Crystal record: Mg6SeTe5 (Cmmm)

Mg6SeTe5 was built from Cd6SeTe5 (Cmmm; itself made from CdTe by substitution) by replacing Cd by Mg.

The geometry is from r2SCAN (VASP, 450 eV cutoff) under symmetry constraints. Single-point runs followed with the hybrid HSE06 (VASP). Values from PBEsol (VASP) and the machine-learned potential PET-MAD-S 1.6 follow a separate relaxation.

Computing times, on virtual CPUs of a shared Intel Xeon server
Method | k-points | One run
r2SCAN (VASP) | 6×6×6 | not given
r2SCAN (GPAW) | 6×6×6 | 10 min on 8 CPUs
PBEsol (VASP) | 6×6×6 | not given
HSE06 (VASP) | 3×3×3 | not given
PET-MAD-S 1.6 | n/a | under 1 s on 1 CPU
One run is the wall time to compute the 12-atom cell from scratch, at fixed geometry with those k-points, plus any analysis of its bands, orbitals and charges, which differs between methods.

Spin-orbit coupling is left out of the properties listed below, though the crystal holds Te.

Orthorhombic, Cmmm (No. 65), with a = 5.872 Å, b = 17.648 Å, c = 5.873 Å
Se 2b (0, 1/2, 0)
Mg 2a (0, 0, 0), 2c (0, 1/2, 1/2), 4i (0, 0.3471, 0), 4j (0, 0.1680, 1/2)
Te 4j (0, 0.3353, 1/2), 4i (0, 0.1672, 0), 2d (0, 0, 1/2)

Property | Method and value
Band gap (eV) | r2SCAN gives 1.06, HSE06 gives 1.18, PBEsol gives 0.52
Formation energy (eV/atom) | r2SCAN gives −1.043, PBEsol gives −0.882, PET-MAD-S 1.6 gives −1.056
Volume per atom (Å³) | r2SCAN gives 25.36, PBEsol gives 24.89, PET-MAD-S 1.6 gives 25.45
Bulk modulus (GPa) | PET-MAD-S 1.6 gives 46
Harmonic-mean electron mass (m_e) | r2SCAN gives 0.239, PBEsol gives 0.218
Harmonic-mean hole mass (m_e) | PBEsol gives 0.31

In r2SCAN the gap is indirect; the valence edge is mainly Te p; the conduction edge is mainly Mg s.

At 0 K, PET-MAD-S 1.6 finds it unstable, with imaginary vibration at the zone centre (down to 69i cm⁻¹).